Relaxed structures: BaS

In BaS, every S atom was replaced by O or Se. Each began in the structure of BaS, and the atoms and the lattice relaxed within its symmetry.

BaS (Fm-3m), relaxed in r2SCAN (VASP):
{"group": "Fm-3m", "cell": {"a": 6.451}, "sites": [["Ba", "4a", 0, 0, 0], ["S", "4b", 0, 0, 0.5]]}

BaO (Fm-3m), relaxed in r2SCAN (VASP):
{"group": "Fm-3m", "cell": {"a": 5.584}, "sites": [["Ba", "4a", 0, 0, 0], ["O", "4b", 0, 0, 0.5]]}

BaSe (Fm-3m), relaxed in r2SCAN (VASP):
{"group": "Fm-3m", "cell": {"a": 6.673}, "sites": [["Ba", "4a", 0, 0, 0], ["Se", "4b", 0, 0, 0.5]]}

BaSe (Fm-3m), held on the lattice of BaS, relaxed in r2SCAN (VASP):
{"group": "Fm-3m", "cell": {"a": 6.451}, "sites": [["Ba", "4a", 0, 0, 0], ["Se", "4b", 0, 0, 0.5]]}
